Relaxed structures: GaP

One point defect at a time was put into GaP: P vacancy; Ga vacancy; H interstitial. The perfect cell has 32 atoms. Its lattice was held, and the atoms relaxed.

A neutral H interstitial in GaP (F-43m), 32-atom cell, spin-polarized, relaxed in PBEsol (Quantum ESPRESSO):
{"group": "R3m", "cell": {"a": 15.376, "c": 9.416}, "sites": [["Ga", "3a", 0, 0, 0.4566], ["Ga", "9b", 0.0009, 0.5005, 0.504], ["Ga", "9b", 0.084, 0.1679, 0.1667], ["Ga", "9b", 0.1728, 0.0864, 0.8436], ["Ga", "18c", 0.0834, 0.416, 0.1693], ["H", "3a", 0, 0, 0.6424], ["P", "3a", 0, 0, 0.8043], ["P", "9b", 0.0854, 0.1709, 0.4146], ["P", "9b", 0.1669, 0.3337, 0.0853], ["P", "9b", 0.1684, 0.0842, 0.0907], ["P", "18c", 0.0832, 0.4166, 0.4193]]}
